Relaxed structures: W2MoN3

In W2MoN3, a fraction x of the Mo atoms was replaced by Cr. Every composition used one cell of 12 atoms with 2 of these sites, and the atoms and the lattice relaxed.

W2MoN3 (P1), relaxed in PBE:
12
Lattice="-3.7973 1.4352 0.011 0.0017 5.7452 -0.0004 1.0409 2.8733 -5.668" pbc="T T T"
N 0.545 4.31 -4.979
N 0.546 7.182 -4.979
W -1.662 4.309 -4.729
W -1.661 7.182 -4.729
N -1.117 2.873 -3.18
N -1.117 5.745 -3.181
W -3.274 2.871 -2.807
W -3.273 5.744 -2.807
N -2.754 4.309 -1.269
N -2.753 7.181 -1.269
Mo -1.097 2.872 -0.949
Mo -1.097 5.745 -0.95

W2CrN3 (P1), spin-polarized, relaxed in PBE:
12
Lattice="-3.711 1.4336 0.0367 0.0004 5.7353 0 1.0548 2.8678 -5.5572" pbc="T T T"
N 0.561 4.302 -4.894
N 0.561 7.169 -4.894
W -1.599 4.301 -4.647
W -1.598 7.169 -4.647
N -1.063 2.868 -3.087
N -1.063 5.736 -3.087
W -3.172 2.867 -2.7
W -3.172 5.735 -2.7
N -2.703 4.301 -1.205
N -2.703 7.169 -1.205
Cr -1.053 2.868 -0.943
Cr -1.053 5.736 -0.943
